Relaxed structures: La6In2Al

One point defect at a time was put into La6In2Al: In vacancy; Al-on-In antisite. The perfect cell has 27 atoms. Its lattice was held, and the atoms relaxed.

La6In2Al (P31m), relaxed in PBEsol (our DFT code):
{"group": "P31m", "cell": {"a": 8.443, "c": 4.587}, "sites": [["Al", "1a", 0, 0, 0.5009], ["In", "2b", "1/3", "2/3", 0.9996], ["La", "3c", 0, 0.2589, 0.0006], ["La", "3c", 0, 0.591, 0.4994]]}

La6In2Al (P31m), relaxed in SOGGA (VASP):
{"group": "P31m", "cell": {"a": 8.415, "c": 4.561}, "sites": [["Al", "1a", 0, 0, 0.4993], ["In", "2b", "1/3", "2/3", 0.0003], ["La", "3c", 0, 0.259, 0.9995], ["La", "3c", 0, 0.5911, 0.5005]]}

A neutral In vacancy in La6In2Al (P31m), 27-atom cell, relaxed in PBEsol (our DFT code):
{"group": "R3", "cell": {"a": 14.623, "c": 13.761}, "sites": [["Al", "9b", 0.012, 0.6742, 0.8374], ["In", "3a", 0, 0, 0.3587], ["In", "3a", 0, 0, 0.6309], ["In", "9b", 0.0221, 0.3553, 0.6627], ["La", "9b", 0.0629, 0.1945, 0.185], ["La", "9b", 0.0671, 0.204, 0.8072], ["La", "9b", 0.0833, 0.2239, 0.4977], ["La", "9b", 0.1689, 0.7512, 0.0107], ["La", "9b", 0.184, 0.7689, 0.3415], ["La", "9b", 0.1893, 0.7213, 0.6611]]}

A neutral In vacancy in La6In2Al (P31m), 27-atom cell, relaxed in SOGGA (VASP):
{"group": "R3", "cell": {"a": 14.575, "c": 13.682}, "sites": [["Al", "9b", 0.013, 0.6751, 0.1708], ["In", "3a", 0, 0, 0.6944], ["In", "3a", 0, 0, 0.9616], ["In", "9b", 0.0221, 0.3554, 0.996], ["La", "9b", 0.0619, 0.1936, 0.519], ["La", "9b", 0.0669, 0.2035, 0.1402], ["La", "9b", 0.0839, 0.2251, 0.8307], ["La", "9b", 0.1692, 0.7513, 0.3451], ["La", "9b", 0.1834, 0.7683, 0.6738], ["La", "9b", 0.1897, 0.721, 0.9947]]}

A neutral In vacancy in La6In2Al (P31m), 27-atom cell, relaxed in r2SCAN (our DFT code):
{"group": "R3", "cell": {"a": 14.869, "c": 14.15}, "sites": [["Al", "9b", 0.0101, 0.6707, 0.1707], ["In", "3a", 0, 0, 0.687], ["In", "3a", 0, 0, 0.9697], ["In", "9b", 0, 0.3099, 0.3295], ["La", "9b", 0.0638, 0.1964, 0.5181], ["La", "9b", 0.0705, 0.2078, 0.14], ["La", "9b", 0.0815, 0.2211, 0.8325], ["La", "9b", 0.1681, 0.7503, 0.3422], ["La", "9b", 0.1852, 0.7711, 0.6773], ["La", "9b", 0.187, 0.7215, 0.993]]}

A neutral Al-on-In antisite in La6In2Al (P31m), 27-atom cell, relaxed in PBEsol (our DFT code):
{"group": "R3", "cell": {"a": 14.623, "c": 13.761}, "sites": [["Al", "3a", 0, 0, 0.0006], ["Al", "9b", 0.0016, 0.6701, 0.833], ["In", "3a", 0, 0, 0.3347], ["In", "3a", 0, 0, 0.6655], ["In", "9b", 0, 0.3339, 0.0001], ["La", "9b", 0.0589, 0.1937, 0.1644], ["La", "9b", 0.0593, 0.1947, 0.8355], ["La", "9b", 0.0632, 0.1993, 0.5005], ["La", "9b", 0.172, 0.7526, 0.0013], ["La", "9b", 0.1722, 0.7524, 0.3311], ["La", "9b", 0.1775, 0.752, 0.6671]]}

A neutral Al-on-In antisite in La6In2Al (P31m), 27-atom cell, relaxed in SOGGA (VASP):
{"group": "R3", "cell": {"a": 14.575, "c": 13.682}, "sites": [["Al", "3a", 0, 0, 0.3339], ["Al", "9b", 0.0018, 0.6648, 0.833], ["In", "3a", 0, 0, 0.6682], ["In", "3a", 0, 0, 0.9987], ["In", "9b", 0.0006, 0.3334, 0.6669], ["La", "9b", 0.0588, 0.1936, 0.4979], ["La", "9b", 0.0592, 0.1947, 0.1687], ["La", "9b", 0.0634, 0.1995, 0.8339], ["La", "9b", 0.1721, 0.7528, 0.3348], ["La", "9b", 0.1722, 0.7524, 0.6643], ["La", "9b", 0.1775, 0.752, 0.0003]]}

A neutral Al-on-In antisite in La6In2Al (P31m), 27-atom cell, relaxed in r2SCAN (our DFT code):
{"group": "R3", "cell": {"a": 14.869, "c": 14.15}, "sites": [["Al", "3a", 0, 0, 0.3333], ["Al", "9b", 0.0015, 0.6669, 0.833], ["In", "3a", 0, 0, 0.6691], ["In", "3a", 0, 0, 0.9987], ["In", "9b", 0.0003, 0.3333, 0.3335], ["La", "9b", 0.0571, 0.1923, 0.4975], ["La", "9b", 0.0596, 0.1947, 0.1686], ["La", "9b", 0.0635, 0.1998, 0.8341], ["La", "9b", 0.1736, 0.7529, 0.3329], ["La", "9b", 0.1748, 0.7543, 0.6655], ["La", "9b", 0.1789, 0.7525, 0.0013]]}
